Computed properties of Pr2Cu2GeSn (P-6m2)

This crystal was derived from La2Cu2GeSn (P-6m2) by replacing La by Pr.

The geometry is from PBEsol (420 eV cutoff) under symmetry constraints. Values from the machine-learned potential SevenNet-l3i5 and r2SCAN follow a separate relaxation.

Computing times, on virtual CPUs of a shared AMD EPYC server
Method | k-points | One run
PBEsol | 9×9×4 | 84 s on 2 CPUs
r2SCAN | 9×9×4 | 2 min on 2 CPUs
SevenNet-l3i5 | n/a | under 1 s on 1 CPU
One run is the wall time to compute the 6-atom cell from scratch, at fixed geometry with those k-points, plus any analysis of its bands, orbitals and charges, which differs between methods.

PBEsol: Without U the 4f levels lie too near the Fermi level. r2SCAN: Without U the 4f levels lie too near the Fermi level. Bulk Pr2Cu2GeSn was computed with parallel spins. At its relaxed geometry under PBEsol, the lower of two antiparallel starts ends within 15 meV per magnetic atom, so the true order is left open.

The crystal is hexagonal (P-6m2). Its primitive cell in JSON:
{"lattice_angstrom": [[4.3522, 0.0, 0.0], [-2.1761, 3.7691, 0.0], [0.0, 0.0, 7.8369]], "species": ["Cu", "Cu", "Ge", "Sn", "Pr", "Pr"], "fractional": [[0.3333, 0.6667, 0.0], [0.6667, 0.3333, 0.5], [0.6667, 0.3333, 0.0], [0.3333, 0.6667, 0.5], [0.0, 0.0, 0.237], [0.0, 0.0, 0.763]]}

Property | PBEsol | SevenNet-l3i5 | r2SCAN
Formation energy (eV/atom) | −0.520 | −0.599 | −0.690
Spin moment per atom (μB) | 0.70 | n/a | 0.77
Volume per atom (Å³) | 21.43 | 22.81 | 23.19
Bulk modulus (GPa) | n/a | 68 | n/a

It has no band gap in PBEsol, and the states at the Fermi level are mainly Pr f.

At 0 K, SevenNet-l3i5 finds it unstable, with imaginary vibration at the zone centre (down to 35i cm⁻¹).